LiLa2CuO2Se2 (P-4m2)

LiLa2CuO2Se2 was derived from LiLa2CuO2S2 (P-4m2) by replacing S by Se.

r2SCAN: meta-GGA DFT (our DFT code), gave the structure
HSE06: hybrid DFT (our DFT code), at the r2SCAN geometry
PBEsol: plane-wave DFT (our DFT code), relaxed for itself

Computing times, on virtual CPUs of a shared AMD EPYC server
Method | k-points | One run
r2SCAN (our DFT code) | 6×6×3 | 37 s on 1 CPU
PBEsol (our DFT code) | 6×6×3 | 25 s on 1 CPU
rMS-RPBEl (VASP) | 6×6×3 | not given
DD-PBE0 (our DFT code) | 4×4×2 | 58 s on 1 CPU
HSE06 (our DFT code) | 4×4×2 | 84 s on 1 CPU
HSE06+BSE (VASP) | 7×7×3 | not given
One run is the wall time to compute the 8-atom cell from scratch, at fixed geometry with those k-points, plus any analysis of its bands, orbitals and charges, which differs between methods. One run of DD-PBE0 (our DFT code) leaves out the run for its permittivity. Semilocal runs correct the energies, forces and stresses of HSE06 (our DFT code) for a coarse k-mesh, and a single run's time leaves them out. The time of a method with +BSE in its name includes its semilocal bands and screening, but not the run whose gap it borrows.

The HSE06 k-mesh is coarse, which can put its gap about 0.05 eV off.

The crystal is tetragonal (P-4m2). Its primitive cell in JSON:
{"lattice_angstrom": [[0.0, 0.0, 4.0763], [-4.0763, 0.0, 0.0], [0.0, -8.8723, 0.0]], "species": ["Li", "O", "O", "Se", "Se", "Cu", "La", "La"], "fractional": [[0.0, 0.0, 0.0], [0.5, 0.5, 0.5], [0.0, 0.0, 0.5], [0.0, 0.5, 0.8346], [0.5, 0.0, 0.1654], [0.5, 0.5, 0.0], [0.0, 0.5, 0.3619], [0.5, 0.0, 0.6381]]}

La has 4 O at 2.38 Å.

Property | Method and value
Band gap (eV) | r2SCAN gives 2.28, HSE06 gives 3.07, PBEsol gives 1.87
Formation energy (eV/atom) | r2SCAN gives −2.467, PBEsol gives −2.266
Volume per atom (Å³) | r2SCAN gives 18.43, PBEsol gives 17.74
Mean static permittivity | r2SCAN gives 17.9, PBEsol gives 18.5
Bulk modulus (GPa) | PBEsol gives 75
Harmonic-mean electron mass (m_e) | r2SCAN gives 0.507, HSE06 gives 0.470, PBEsol gives 0.463

In r2SCAN the gap is direct; the valence edge is mainly Se p and Cu d. WC in the program GPAW has no result, as it didn't converge within the allowed steps. Excitons were added by the Bethe-Salpeter equation (HSE06+BSE, in VASP), on r2SCAN bands moved rigidly to the gap of HSE06. The equation's k-mesh and limited bands can put its refractive index 5% off, or 10% near the absorption edge. HSE06's gap is often 1 to 3 eV too narrow in a wide-gap crystal, and about 1 eV in a thin film, which puts the excitons too low by as much, and an index up to 15% too high. In HSE06+BSE, the mean refractive index at 589 nm is 2.66.

At 0 K, r2SCAN finds no imaginary vibration at the zone centre.